Relaxed structures: AgNiCu2Al4

Biaxial strain was applied to AgNiCu2Al4 in the (001) plane. Positive strain is tensile. Indices refer to the conventional cell of the ordered crystal (Pmmm). On the tetragonal axes of the simpler crystal in which Ni and Ag aren't told apart, (001) is of the type {100}. The atoms and the rest of the lattice relaxed, so that the only stress is the imposed one.

AgNiCu2Al4 (Pmmm), relaxed in PBE (VASP):
{"group": "Pmmm", "cell": {"a": 2.998, "b": 5.858, "c": 6.301}, "sites": [["Ag", "1b", 0.5, 0, 0], ["Al", "4u", 0, 0.2529, 0.2696], ["Cu", "1f", 0.5, 0.5, 0], ["Cu", "1h", 0.5, 0.5, 0.5], ["Ni", "1d", 0.5, 0, 0.5]]}

AgNiCu2Al4 (Pmmm), +1.5% biaxial strain in the (001) plane, relaxed in PBE (VASP):
{"group": "Pmmm", "cell": {"a": 3.043, "b": 5.943, "c": 6.172}, "sites": [["Ag", "1b", 0.5, 0, 0], ["Al", "4u", 0, 0.2533, 0.2685], ["Cu", "1f", 0.5, 0.5, 0], ["Cu", "1h", 0.5, 0.5, 0.5], ["Ni", "1d", 0.5, 0, 0.5]]}

AgNiCu2Al4 (Pmmm), +3% biaxial strain in the (001) plane, relaxed in PBE (VASP):
{"group": "Pmmm", "cell": {"a": 3.088, "b": 6.027, "c": 6.031}, "sites": [["Ag", "1b", 0.5, 0, 0], ["Al", "4u", 0, 0.2671, 0.2536], ["Cu", "1d", 0.5, 0, 0.5], ["Cu", "1h", 0.5, 0.5, 0.5], ["Ni", "1f", 0.5, 0.5, 0]]}

AgNiCu2Al4 (Pmmm), +4.5% biaxial strain in the (001) plane, relaxed in PBE (VASP):
{"group": "Pmmm", "cell": {"a": 3.133, "b": 5.824, "c": 6.119}, "sites": [["Ag", "1b", 0.5, 0, 0], ["Al", "4u", 0, 0.2652, 0.2535], ["Cu", "1d", 0.5, 0, 0.5], ["Cu", "1h", 0.5, 0.5, 0.5], ["Ni", "1f", 0.5, 0.5, 0]]}

AgNiCu2Al4 (Pmmm), +4.5% biaxial strain in the (001) plane, other dimensions held, relaxed in PBE (VASP):
{"group": "Pmmm", "cell": {"a": 3.133, "b": 6.119, "c": 6.302}, "sites": [["Ag", "1b", 0.5, 0, 0], ["Al", "4u", 0, 0.2527, 0.2701], ["Cu", "1f", 0.5, 0.5, 0], ["Cu", "1h", 0.5, 0.5, 0.5], ["Ni", "1d", 0.5, 0, 0.5]]}
